Relaxed structures: Ga2Al2PAs3

A uniaxial stress strained Ga2Al2PAs3 along [100]. Positive strain is tensile. Indices refer to the conventional cell of the ordered crystal (Cm). The atoms and the rest of the lattice relaxed, so that the only stress is the imposed one.

Ga2Al2PAs3 (Cm), relaxed in PBEsol (Quantum ESPRESSO):
{"group": "Cm", "cell": {"a": 13.164, "b": 3.973, "c": 6.874, "beta": 100.06}, "sites": [["Al", "2a", 0.2448, 0, 0.7489], ["Al", "2a", 0.2519, 0.5, 0.2502], ["As", "2a", 0.0628, 0.5, 0.1878], ["As", "2a", 0.3117, 0.5, 0.9343], ["As", "2a", 0.3134, 0, 0.4408], ["Ga", "2a", 0.0011, 0, 0.9928], ["Ga", "2a", 0.0024, 0.5, 0.5082], ["P", "2a", 0.0619, 0, 0.687]]}

Ga2Al2PAs3 (Cm), relaxed in r2SCAN (VASP):
{"group": "Cm", "cell": {"a": 13.174, "b": 3.975, "c": 6.883, "beta": 100.05}, "sites": [["Al", "2a", 0.248, 0, 0.7494], ["Al", "2a", 0.2547, 0.5, 0.2509], ["As", "2a", 0.1868, 0.5, 0.5593], ["As", "2a", 0.1887, 0, 0.0652], ["As", "2a", 0.4369, 0, 0.8125], ["Ga", "2a", 0.4976, 0, 0.4927], ["Ga", "2a", 0.4994, 0.5, 0.0071], ["P", "2a", 0.4377, 0.5, 0.3128]]}

Ga2Al2PAs3 (Cm), relaxed in PBE+D4 (CP2K):
{"group": "Cm", "cell": {"a": 13.175, "b": 3.977, "c": 6.883, "beta": 100.07}, "sites": [["Al", "2a", 0.2478, 0, 0.7497], ["Al", "2a", 0.2555, 0.5, 0.2508], ["As", "2a", 0.1875, 0.5, 0.5592], ["As", "2a", 0.1888, 0, 0.0657], ["As", "2a", 0.4363, 0, 0.812], ["Ga", "2a", 0.4978, 0, 0.4931], ["Ga", "2a", 0.4985, 0.5, 0.0063], ["P", "2a", 0.4378, 0.5, 0.3131]]}

Ga2Al2PAs3 (Cm), -2% uniaxial strain along [100], relaxed in PBEsol (Quantum ESPRESSO):
{"group": "Cm", "cell": {"a": 12.901, "b": 3.983, "c": 6.908, "beta": 99.63}, "sites": [["Al", "2a", 0.2472, 0, 0.7493], ["Al", "2a", 0.2542, 0.5, 0.2505], ["As", "2a", 0.1877, 0.5, 0.56], ["As", "2a", 0.1893, 0, 0.0662], ["As", "2a", 0.438, 0, 0.8127], ["Ga", "2a", 0.4967, 0, 0.4911], ["Ga", "2a", 0.498, 0.5, 0.0067], ["P", "2a", 0.4388, 0.5, 0.3135]]}

Ga2Al2PAs3 (Cm), -2% uniaxial strain along [100], relaxed in r2SCAN (VASP):
{"group": "Cm", "cell": {"a": 12.913, "b": 3.985, "c": 6.914, "beta": 99.65}, "sites": [["Al", "2a", 0.2473, 0, 0.7485], ["Al", "2a", 0.2539, 0.5, 0.2498], ["As", "2a", 0.1878, 0.5, 0.5595], ["As", "2a", 0.1896, 0, 0.0653], ["As", "2a", 0.4378, 0, 0.8134], ["Ga", "2a", 0.4968, 0, 0.4926], ["Ga", "2a", 0.4984, 0.5, 0.0072], ["P", "2a", 0.4384, 0.5, 0.3138]]}

Ga2Al2PAs3 (Cm), -2% uniaxial strain along [100], relaxed in PBE+D4 (CP2K):
{"group": "Cm", "cell": {"a": 12.904, "b": 3.987, "c": 6.916, "beta": 99.6}, "sites": [["Al", "2a", 0.2474, 0, 0.7518], ["Al", "2a", 0.254, 0.5, 0.2524], ["As", "2a", 0.1886, 0.5, 0.5625], ["As", "2a", 0.1895, 0, 0.0685], ["As", "2a", 0.4378, 0, 0.8102], ["Ga", "2a", 0.4973, 0.5, 0.0052], ["Ga", "2a", 0.4974, 0, 0.4875], ["P", "2a", 0.438, 0.5, 0.312]]}

Ga2Al2PAs3 (Cm), -1% uniaxial strain along [100], relaxed in PBEsol (Quantum ESPRESSO):
{"group": "Cm", "cell": {"a": 13.033, "b": 3.978, "c": 6.891, "beta": 99.84}, "sites": [["Al", "2a", 0.2477, 0, 0.7495], ["Al", "2a", 0.2547, 0.5, 0.2508], ["As", "2a", 0.1871, 0.5, 0.5596], ["As", "2a", 0.1888, 0, 0.0659], ["As", "2a", 0.4376, 0, 0.8125], ["Ga", "2a", 0.4972, 0, 0.4915], ["Ga", "2a", 0.4985, 0.5, 0.007], ["P", "2a", 0.4384, 0.5, 0.3133]]}

Ga2Al2PAs3 (Cm), -1% uniaxial strain along [100], relaxed in r2SCAN (VASP):
{"group": "Cm", "cell": {"a": 13.045, "b": 3.98, "c": 6.898, "beta": 99.85}, "sites": [["Al", "2a", 0.2477, 0, 0.7488], ["Al", "2a", 0.2544, 0.5, 0.2503], ["As", "2a", 0.1872, 0.5, 0.5593], ["As", "2a", 0.1892, 0, 0.0652], ["As", "2a", 0.4373, 0, 0.8131], ["Ga", "2a", 0.4971, 0, 0.4927], ["Ga", "2a", 0.4991, 0.5, 0.0073], ["P", "2a", 0.4381, 0.5, 0.3133]]}

Ga2Al2PAs3 (Cm), -1% uniaxial strain along [100], relaxed in PBE+D4 (CP2K):
{"group": "Cm", "cell": {"a": 13.035, "b": 3.982, "c": 6.899, "beta": 99.82}, "sites": [["Al", "2a", 0.2474, 0, 0.7501], ["Al", "2a", 0.2549, 0.5, 0.2512], ["As", "2a", 0.1879, 0.5, 0.5604], ["As", "2a", 0.1893, 0, 0.0667], ["As", "2a", 0.4368, 0, 0.8116], ["Ga", "2a", 0.4974, 0, 0.4916], ["Ga", "2a", 0.4981, 0.5, 0.0056], ["P", "2a", 0.4381, 0.5, 0.3128]]}

Ga2Al2PAs3 (Cm), +1% uniaxial strain along [100], relaxed in PBEsol (Quantum ESPRESSO):
{"group": "Cm", "cell": {"a": 13.296, "b": 3.969, "c": 6.858, "beta": 100.3}, "sites": [["Al", "2a", 0.2485, 0, 0.7501], ["Al", "2a", 0.2556, 0.5, 0.2514], ["As", "2a", 0.1862, 0.5, 0.5589], ["As", "2a", 0.1879, 0, 0.0655], ["As", "2a", 0.4368, 0, 0.8119], ["Ga", "2a", 0.4979, 0, 0.4921], ["Ga", "2a", 0.4993, 0.5, 0.0074], ["P", "2a", 0.4378, 0.5, 0.3127]]}

Ga2Al2PAs3 (Cm), +1% uniaxial strain along [100], relaxed in r2SCAN (VASP):
{"group": "Cm", "cell": {"a": 13.308, "b": 3.971, "c": 6.868, "beta": 100.28}, "sites": [["Al", "2a", 0.2449, 0, 0.7489], ["Al", "2a", 0.2516, 0.5, 0.2502], ["As", "2a", 0.0634, 0.5, 0.1879], ["As", "2a", 0.3119, 0.5, 0.935], ["As", "2a", 0.3134, 0, 0.441], ["Ga", "2a", 0.0005, 0, 0.9927], ["Ga", "2a", 0.0017, 0.5, 0.5071], ["P", "2a", 0.0626, 0, 0.6873]]}

Ga2Al2PAs3 (Cm), +1% uniaxial strain along [100], relaxed in PBE+D4 (CP2K):
{"group": "Cm", "cell": {"a": 13.299, "b": 3.974, "c": 6.869, "beta": 100.3}, "sites": [["Al", "2a", 0.2441, 0, 0.7492], ["Al", "2a", 0.2518, 0.5, 0.2503], ["As", "2a", 0.0641, 0.5, 0.188], ["As", "2a", 0.3115, 0.5, 0.9348], ["As", "2a", 0.3129, 0, 0.4414], ["Ga", "2a", 0.0012, 0, 0.9932], ["Ga", "2a", 0.002, 0.5, 0.5062], ["P", "2a", 0.0625, 0, 0.6869]]}

Ga2Al2PAs3 (Cm), +2% uniaxial strain along [100], relaxed in PBEsol (Quantum ESPRESSO):
{"group": "Cm", "cell": {"a": 13.428, "b": 3.964, "c": 6.843, "beta": 100.55}, "sites": [["Al", "2a", 0.2488, 0, 0.7504], ["Al", "2a", 0.2559, 0.5, 0.2518], ["As", "2a", 0.1858, 0.5, 0.5585], ["As", "2a", 0.1875, 0, 0.0652], ["As", "2a", 0.4364, 0, 0.8116], ["Ga", "2a", 0.4983, 0, 0.4924], ["Ga", "2a", 0.4997, 0.5, 0.0077], ["P", "2a", 0.4375, 0.5, 0.3124]]}

Ga2Al2PAs3 (Cm), +2% uniaxial strain along [100], relaxed in r2SCAN (VASP):
{"group": "Cm", "cell": {"a": 13.44, "b": 3.967, "c": 6.855, "beta": 100.51}, "sites": [["Al", "2a", 0.2445, 0, 0.7486], ["Al", "2a", 0.2512, 0.5, 0.2499], ["As", "2a", 0.0638, 0.5, 0.1882], ["As", "2a", 0.3122, 0.5, 0.9352], ["As", "2a", 0.3138, 0, 0.4413], ["Ga", "2a", 0.0003, 0, 0.9925], ["Ga", "2a", 0.0014, 0.5, 0.5068], ["P", "2a", 0.0628, 0, 0.6876]]}

Ga2Al2PAs3 (Cm), +2% uniaxial strain along [100], relaxed in PBE+D4 (CP2K):
{"group": "Cm", "cell": {"a": 13.43, "b": 3.97, "c": 6.854, "beta": 100.54}, "sites": [["Al", "2a", 0.2437, 0, 0.7482], ["Al", "2a", 0.2515, 0.5, 0.2495], ["As", "2a", 0.0645, 0.5, 0.1888], ["As", "2a", 0.3118, 0.5, 0.9344], ["As", "2a", 0.3133, 0, 0.4412], ["Ga", "2a", 0.0008, 0, 0.9938], ["Ga", "2a", 0.0017, 0.5, 0.5064], ["P", "2a", 0.0627, 0, 0.6877]]}

Ga2Al2PAs3 (Cm), +2% uniaxial strain along [100], other dimensions held, relaxed in PBEsol (Quantum ESPRESSO):
8
Lattice="6.7139 -1.9866 0.0003 6.7139 1.9868 0.0006 -1.2245 0.0004 6.7674" pbc="T T T"
As 7.336 0 1.274
Al 9.782 0 1.691
As 3.676 0 2.987
Ga 6.117 0 3.436
P -0.003 0 4.653
Al 2.363 0 5.065
As 9.763 0.001 6.326
Ga -1.21 0 6.716

Ga2Al2PAs3 (Cm), +2% uniaxial strain along [100], other dimensions held, relaxed in r2SCAN (VASP):
{"group": "Cm", "cell": {"a": 13.44, "b": 3.976, "c": 6.887, "beta": 100.26}, "sites": [["Al", "2a", 0.2447, 0, 0.7486], ["Al", "2a", 0.2513, 0.5, 0.2499], ["As", "2a", 0.0637, 0.5, 0.1881], ["As", "2a", 0.3121, 0.5, 0.9351], ["As", "2a", 0.3136, 0, 0.4411], ["Ga", "2a", 0.0004, 0, 0.9927], ["Ga", "2a", 0.0015, 0.5, 0.507], ["P", "2a", 0.0628, 0, 0.6876]]}

Ga2Al2PAs3 (Cm), +2% uniaxial strain along [100], other dimensions held, relaxed in PBE+D4 (CP2K):
{"group": "Cm", "cell": {"a": 13.43, "b": 3.977, "c": 6.892, "beta": 100.26}, "sites": [["Al", "2a", 0.2438, 0, 0.7486], ["Al", "2a", 0.2515, 0.5, 0.2497], ["As", "2a", 0.0644, 0.5, 0.1885], ["As", "2a", 0.3117, 0.5, 0.9346], ["As", "2a", 0.3131, 0, 0.4413], ["Ga", "2a", 0.001, 0, 0.9937], ["Ga", "2a", 0.0017, 0.5, 0.5061], ["P", "2a", 0.0627, 0, 0.6874]]}
